Relaxed structures: TiCoAl2

The outermost plane of Al on both faces of a (11-20) film of TiCoAl2 was replaced by Cu, Ga or Ge. The film has 24 atoms in its cell. They relaxed, at the in-plane lattice that an earlier step gave it.

A (11-20) film of TiCoAl2, about 8 Å thick (on the ordered crystal's own axes), spin-polarized, relaxed in PBEsol:
24
Lattice="8.6692 0.0011 0 -0.8825 4.7072 0 0 0 19.9144" pbc="T T F"
Ti -0.441 2.354 6.432
Al 2.289 1.124 6.51
Al 5.497 3.585 6.51
Co 4.335 0.001 7.153
Ti 0 0 7.726
Al 6.127 1.308 7.846
Al 1.66 3.401 7.846
Co 3.893 2.354 8.001
Ti -0.441 2.354 9.21
Al 2.141 1.08 9.26
Al 5.646 3.628 9.26
Co 4.335 0.001 9.435
Co 3.893 2.354 10.479
Ti 0 0 10.704
Al 6.087 1.275 10.654
Al 1.699 3.434 10.654
Co 4.335 0.001 11.913
Al 2.101 1.047 12.068
Al 5.686 3.661 12.068
Ti -0.441 2.354 12.188
Co 3.893 2.354 12.762
Al 5.939 1.231 13.404
Al 1.848 3.477 13.404
Ti 0 0 13.483

A (11-20) film of TiCoAl2, about 8 Å thick (on the ordered crystal's own axes), spin-polarized, relaxed in r2SCAN (doubtful):
24
Lattice="8.6692 0.0011 0 -0.8825 4.7072 0 0 0 19.9144" pbc="T T F"
Ti -0.441 2.354 6.318
Al 2.262 1.117 6.488
Al 5.524 3.592 6.488
Co 4.335 0.001 7.16
Ti 0 0 7.693
Al 6.155 1.323 7.835
Al 1.632 3.385 7.835
Co 3.893 2.354 7.95
Al 2.118 1.07 9.244
Ti -0.441 2.354 9.212
Al 5.669 3.638 9.244
Co 4.335 0.001 9.435
Co 3.893 2.354 10.48
Ti 0 0 10.702
Al 6.11 1.284 10.67
Al 1.677 3.424 10.67
Co 4.335 0.001 11.965
Al 2.073 1.032 12.079
Al 5.714 3.677 12.079
Ti -0.441 2.354 12.221
Co 3.893 2.354 12.754
Al 5.966 1.238 13.426
Al 1.821 3.47 13.426
Ti 0 0 13.597

A (11-20) film of TiCoAl2, about 8 Å thick (on the ordered crystal's own axes), with Cu for the outermost Al, spin-polarized, relaxed in PBEsol:
24
Lattice="8.6692 0.0011 0 -0.8825 4.7072 0 0 0 20.0517" pbc="T T F"
Ti -0.441 2.354 6.489
Cu 2.101 1.069 6.876
Cu 5.686 3.639 6.876
Co 4.335 0.001 7.2
Al 6.128 1.339 7.811
Al 1.658 3.369 7.811
Ti 0 0 7.895
Co 3.893 2.354 8.126
Ti -0.441 2.354 9.268
Co 4.335 0.001 9.432
Al 2.155 1.1 9.377
Al 5.632 3.609 9.377
Co 3.893 2.354 10.62
Al 6.073 1.255 10.674
Al 1.713 3.453 10.674
Ti 0 0 10.783
Co 4.335 0.001 11.926
Al 2.1 1.015 12.24
Ti -0.441 2.354 12.156
Al 5.687 3.693 12.24
Co 3.893 2.354 12.851
Cu 6.127 1.286 13.176
Cu 1.66 3.423 13.176
Ti 0 0 13.563

A (11-20) film of TiCoAl2, about 8 Å thick (on the ordered crystal's own axes), with Cu for the outermost Al, spin-polarized, relaxed in r2SCAN (doubtful):
24
Lattice="8.6692 0.0011 0 -0.8825 4.7072 0 0 0 20.0517" pbc="T T F"
Ti -0.441 2.354 6.335
Cu 2.105 1.054 6.83
Cu 5.682 3.655 6.83
Co 4.335 0.001 7.257
Ti 0 0 7.793
Al 6.169 1.371 7.781
Al 1.618 3.337 7.781
Co 3.893 2.354 8.101
Ti -0.441 2.354 9.265
Al 2.116 1.045 9.357
Al 5.67 3.663 9.357
Co 4.335 0.001 9.477
Co 3.893 2.354 10.574
Al 6.111 1.31 10.695
Al 1.675 3.399 10.695
Ti 0 0 10.787
Co 4.335 0.001 11.95
Al 2.059 0.983 12.271
Ti -0.441 2.354 12.259
Al 5.728 3.725 12.271
Co 3.893 2.354 12.795
Cu 6.123 1.301 13.222
Cu 1.664 3.407 13.222
Ti 0 0 13.717

A (11-20) film of TiCoAl2, about 8 Å thick (on the ordered crystal's own axes), with Ga for the outermost Al, spin-polarized, relaxed in PBEsol:
24
Lattice="8.6692 0.0011 0 -0.8825 4.7072 0 0 0 20.0517" pbc="T T F"
Ti -0.441 2.354 6.518
Ga 2.237 1.118 6.601
Ga 5.55 3.591 6.601
Co 4.335 0.001 7.19
Ti 0 0 7.794
Al 6.122 1.306 7.922
Al 1.664 3.403 7.922
Co 3.893 2.354 8.072
Al 2.144 1.09 9.341
Ti -0.441 2.354 9.284
Al 5.642 3.618 9.341
Co 4.335 0.001 9.476
Co 3.893 2.354 10.575
Al 6.084 1.264 10.711
Al 1.703 3.444 10.711
Ti 0 0 10.768
Co 4.335 0.001 11.98
Al 2.106 1.049 12.13
Al 5.681 3.659 12.13
Ti -0.441 2.354 12.258
Co 3.893 2.354 12.862
Ti 0 0 13.534
Ga 5.991 1.237 13.451
Ga 1.796 3.471 13.451

A (11-20) film of TiCoAl2, about 8 Å thick (on the ordered crystal's own axes), with Ga for the outermost Al, spin-polarized, relaxed in r2SCAN (doubtful):
24
Lattice="8.6692 0.0011 0 -0.8825 4.7072 0 0 0 20.0517" pbc="T T F"
Ti -0.441 2.354 6.403
Ga 2.209 1.115 6.546
Ga 5.577 3.593 6.546
Co 4.335 0.001 7.178
Ti 0 0 7.777
Al 6.153 1.323 7.905
Al 1.634 3.386 7.905
Co 3.893 2.354 8.011
Al 2.117 1.086 9.334
Ti -0.441 2.354 9.288
Al 5.669 3.622 9.334
Co 4.335 0.001 9.468
Co 3.893 2.354 10.584
Al 6.11 1.269 10.718
Al 1.676 3.44 10.718
Ti 0 0 10.764
Co 4.335 0.001 12.041
Al 2.075 1.032 12.146
Al 5.711 3.676 12.146
Ti -0.441 2.354 12.274
Co 3.893 2.354 12.874
Ga 6.019 1.24 13.505
Ga 1.768 3.469 13.505
Ti 0 0 13.649

A (11-20) film of TiCoAl2, about 8 Å thick (on the ordered crystal's own axes), with Ge for the outermost Al, spin-polarized, relaxed in PBEsol:
24
Lattice="8.6692 0.0011 0 -0.8825 4.7072 0 0 0 20.0517" pbc="T T F"
Ti -0.441 2.354 6.553
Ge 2.215 1.119 6.653
Ge 5.572 3.589 6.653
Co 4.335 0.001 7.116
Ti 0 0 7.795
Al 6.118 1.277 7.927
Al 1.669 3.432 7.927
Co 3.893 2.354 8.063
Al 2.14 1.108 9.341
Ti -0.441 2.354 9.308
Al 5.647 3.6 9.341
Co 4.335 0.001 9.465
Co 3.893 2.354 10.587
Ti 0 0 10.743
Al 6.088 1.246 10.711
Al 1.699 3.462 10.711
Co 4.335 0.001 11.989
Al 2.11 1.078 12.125
Al 5.676 3.63 12.125
Ti -0.441 2.354 12.257
Co 3.893 2.354 12.936
Ge 6.013 1.235 13.399
Ge 1.774 3.473 13.399
Ti 0 0 13.499

A (11-20) film of TiCoAl2, about 8 Å thick (on the ordered crystal's own axes), with Ge for the outermost Al, spin-polarized, relaxed in r2SCAN (doubtful):
24
Lattice="8.6692 0.0011 0 -0.8825 4.7072 0 0 0 20.0517" pbc="T T F"
Ti -0.441 2.354 6.432
Ge 2.18 1.087 6.612
Ge 5.607 3.622 6.612
Co 4.335 0.001 7.128
Ti 0 0 7.777
Al 6.144 1.306 7.924
Al 1.643 3.402 7.924
Co 3.893 2.354 8.112
Al 2.102 1.068 9.323
Ti -0.441 2.354 9.305
Al 5.684 3.64 9.323
Co 4.335 0.001 9.477
Co 3.893 2.354 10.574
Ti 0 0 10.747
Al 6.126 1.287 10.729
Al 1.661 3.422 10.729
Co 4.335 0.001 11.94
Al 2.084 1.049 12.128
Al 5.702 3.66 12.128
Ti -0.441 2.354 12.275
Co 3.893 2.354 12.923
Ge 6.048 1.268 13.44
Ge 1.738 3.44 13.44
Ti 0 0 13.619
